Relaxed structures: Cd4SeTe3

Biaxial strain was applied to Cd4SeTe3 in the (001) plane. Positive strain is tensile. Indices refer to the conventional cell of the ordered crystal (Pm). On the hexagonal axes of the simpler crystal in which Se and Te aren't told apart, (001) is of the type {10-10}. The atoms and the rest of the lattice relaxed, so that the only stress is the imposed one.

Cd4SeTe3 (Pm), relaxed in HSE06:
{"group": "Pm", "cell": {"a": 7.47, "b": 4.564, "c": 7.905, "beta": 90.03}, "sites": [["Cd", "1a", 0.5083, 0, 0.1534], ["Cd", "1a", 0.9792, 0, 0.8327], ["Cd", "1b", 0.0055, 0.5, 0.3344], ["Cd", "1b", 0.5066, 0.5, 0.6792], ["Se", "1a", 0.6213, 0, 0.8311], ["Te", "1a", 0.128, 0, 0.1614], ["Te", "1b", 0.1247, 0.5, 0.6724], ["Te", "1b", 0.6263, 0.5, 0.3354]]}

Cd4SeTe3 (Pm), -0.5% biaxial strain in the (001) plane, relaxed in HSE06:
{"group": "Pm", "cell": {"a": 7.433, "b": 4.542, "c": 7.945, "beta": 90.01}, "sites": [["Cd", "1a", 0.5089, 0, 0.1537], ["Cd", "1a", 0.9798, 0, 0.8325], ["Cd", "1b", 0.0059, 0.5, 0.3341], ["Cd", "1b", 0.5071, 0.5, 0.6796], ["Se", "1a", 0.6208, 0, 0.8326], ["Te", "1a", 0.1275, 0, 0.1598], ["Te", "1b", 0.1244, 0.5, 0.6706], ["Te", "1b", 0.6256, 0.5, 0.337]]}

Cd4SeTe3 (Pm), -0.5% biaxial strain in the (001) plane, relaxed in PBEsol:
{"group": "Pm", "cell": {"a": 7.353, "b": 4.497, "c": 7.847, "beta": 90.02}, "sites": [["Cd", "1a", 0.5091, 0, 0.1534], ["Cd", "1a", 0.9791, 0, 0.8327], ["Cd", "1b", 0.0062, 0.5, 0.3346], ["Cd", "1b", 0.507, 0.5, 0.6793], ["Se", "1a", 0.6203, 0, 0.8318], ["Te", "1a", 0.1279, 0, 0.16], ["Te", "1b", 0.1245, 0.5, 0.6715], ["Te", "1b", 0.6259, 0.5, 0.3368]]}

Cd4SeTe3 (Pm), -0.5% biaxial strain in the (001) plane, relaxed in r2SCAN:
{"group": "Pm", "cell": {"a": 7.427, "b": 4.541, "c": 7.93, "beta": 90.01}, "sites": [["Cd", "1a", 0.509, 0, 0.1533], ["Cd", "1a", 0.9791, 0, 0.8326], ["Cd", "1b", 0.0061, 0.5, 0.3344], ["Cd", "1b", 0.5072, 0.5, 0.6797], ["Se", "1a", 0.6206, 0, 0.8321], ["Te", "1a", 0.1277, 0, 0.1598], ["Te", "1b", 0.1245, 0.5, 0.6712], ["Te", "1b", 0.6257, 0.5, 0.3369]]}

Cd4SeTe3 (Pm), -1% biaxial strain in the (001) plane, relaxed in HSE06:
{"group": "Pm", "cell": {"a": 7.395, "b": 4.519, "c": 7.984, "beta": 90.01}, "sites": [["Cd", "1a", 0.5096, 0, 0.8459], ["Cd", "1a", 0.9803, 0, 0.1678], ["Cd", "1b", 0.0062, 0.5, 0.6662], ["Cd", "1b", 0.5076, 0.5, 0.3199], ["Se", "1a", 0.6203, 0, 0.1659], ["Te", "1a", 0.127, 0, 0.8418], ["Te", "1b", 0.124, 0.5, 0.3312], ["Te", "1b", 0.6249, 0.5, 0.6614]]}

Cd4SeTe3 (Pm), -1% biaxial strain in the (001) plane, relaxed in PBEsol:
{"group": "Pm", "cell": {"a": 7.316, "b": 4.475, "c": 7.889, "beta": 90.01}, "sites": [["Cd", "1a", 0.5098, 0, 0.8461], ["Cd", "1a", 0.9798, 0, 0.1677], ["Cd", "1b", 0.0065, 0.5, 0.6659], ["Cd", "1b", 0.5076, 0.5, 0.3201], ["Se", "1a", 0.6198, 0, 0.1664], ["Te", "1a", 0.1274, 0, 0.8418], ["Te", "1b", 0.1241, 0.5, 0.3306], ["Te", "1b", 0.6251, 0.5, 0.6614]]}

Cd4SeTe3 (Pm), -1% biaxial strain in the (001) plane, relaxed in r2SCAN:
{"group": "Pm", "cell": {"a": 7.39, "b": 4.519, "c": 7.972, "beta": 90.01}, "sites": [["Cd", "1a", 0.5097, 0, 0.8462], ["Cd", "1a", 0.9797, 0, 0.1678], ["Cd", "1b", 0.0064, 0.5, 0.666], ["Cd", "1b", 0.5077, 0.5, 0.3197], ["Se", "1a", 0.6201, 0, 0.1662], ["Te", "1a", 0.1272, 0, 0.842], ["Te", "1b", 0.1241, 0.5, 0.3308], ["Te", "1b", 0.625, 0.5, 0.6613]]}

Cd4SeTe3 (Pm), -1.5% biaxial strain in the (001) plane, relaxed in HSE06:
{"group": "Pm", "cell": {"a": 7.358, "b": 4.496, "c": 8.025, "beta": 90.03}, "sites": [["Cd", "1a", 0.5102, 0, 0.8456], ["Cd", "1a", 0.9809, 0, 0.1681], ["Cd", "1b", 0.0065, 0.5, 0.6665], ["Cd", "1b", 0.5082, 0.5, 0.3194], ["Se", "1a", 0.6199, 0, 0.1643], ["Te", "1a", 0.1265, 0, 0.8435], ["Te", "1b", 0.1236, 0.5, 0.333], ["Te", "1b", 0.6241, 0.5, 0.6597]]}

Cd4SeTe3 (Pm), -1.5% biaxial strain in the (001) plane, relaxed in PBEsol:
{"group": "Pm", "cell": {"a": 7.279, "b": 4.452, "c": 7.932, "beta": 90.03}, "sites": [["Cd", "1a", 0.5105, 0, 0.8456], ["Cd", "1a", 0.9804, 0, 0.1681], ["Cd", "1b", 0.0068, 0.5, 0.6664], ["Cd", "1b", 0.5082, 0.5, 0.3194], ["Se", "1a", 0.6193, 0, 0.1646], ["Te", "1a", 0.1268, 0, 0.8437], ["Te", "1b", 0.1237, 0.5, 0.3327], ["Te", "1b", 0.6242, 0.5, 0.6595]]}

Cd4SeTe3 (Pm), -1.5% biaxial strain in the (001) plane, relaxed in r2SCAN:
{"group": "Pm", "cell": {"a": 7.352, "b": 4.496, "c": 8.014, "beta": 90.03}, "sites": [["Cd", "1a", 0.5104, 0, 0.8457], ["Cd", "1a", 0.9804, 0, 0.1682], ["Cd", "1b", 0.0067, 0.5, 0.6665], ["Cd", "1b", 0.5083, 0.5, 0.319], ["Se", "1a", 0.6196, 0, 0.1644], ["Te", "1a", 0.1267, 0, 0.8438], ["Te", "1b", 0.1237, 0.5, 0.3329], ["Te", "1b", 0.6242, 0.5, 0.6595]]}

Cd4SeTe3 (Pm), -1.5% biaxial strain in the (001) plane, other dimensions held, relaxed in HSE06:
{"group": "Pm", "cell": {"a": 7.358, "b": 4.496, "c": 7.905, "beta": 90.03}, "sites": [["Cd", "1a", 0.5095, 0, 0.1539], ["Cd", "1a", 0.9795, 0, 0.8321], ["Cd", "1b", 0.0063, 0.5, 0.334], ["Cd", "1b", 0.5075, 0.5, 0.68], ["Se", "1a", 0.6201, 0, 0.8333], ["Te", "1a", 0.1275, 0, 0.1586], ["Te", "1b", 0.1244, 0.5, 0.6698], ["Te", "1b", 0.6252, 0.5, 0.3383]]}

Cd4SeTe3 (Pm), -1.5% biaxial strain in the (001) plane, other dimensions held, relaxed in PBEsol:
{"group": "Pm", "cell": {"a": 7.279, "b": 4.452, "c": 7.806, "beta": 90.04}, "sites": [["Cd", "1a", 0.5098, 0, 0.1536], ["Cd", "1a", 0.9787, 0, 0.8323], ["Cd", "1b", 0.0067, 0.5, 0.3345], ["Cd", "1b", 0.5073, 0.5, 0.6796], ["Se", "1a", 0.6195, 0, 0.8324], ["Te", "1a", 0.1279, 0, 0.1588], ["Te", "1b", 0.1245, 0.5, 0.6708], ["Te", "1b", 0.6256, 0.5, 0.338]]}

Cd4SeTe3 (Pm), -1.5% biaxial strain in the (001) plane, other dimensions held, relaxed in r2SCAN:
{"group": "Pm", "cell": {"a": 7.352, "b": 4.496, "c": 7.889, "beta": 90.03}, "sites": [["Cd", "1a", 0.5097, 0, 0.1536], ["Cd", "1a", 0.9788, 0, 0.8321], ["Cd", "1b", 0.0065, 0.5, 0.3342], ["Cd", "1b", 0.5076, 0.5, 0.6801], ["Se", "1a", 0.6198, 0, 0.8328], ["Te", "1a", 0.1277, 0, 0.1586], ["Te", "1b", 0.1246, 0.5, 0.6704], ["Te", "1b", 0.6254, 0.5, 0.3381]]}
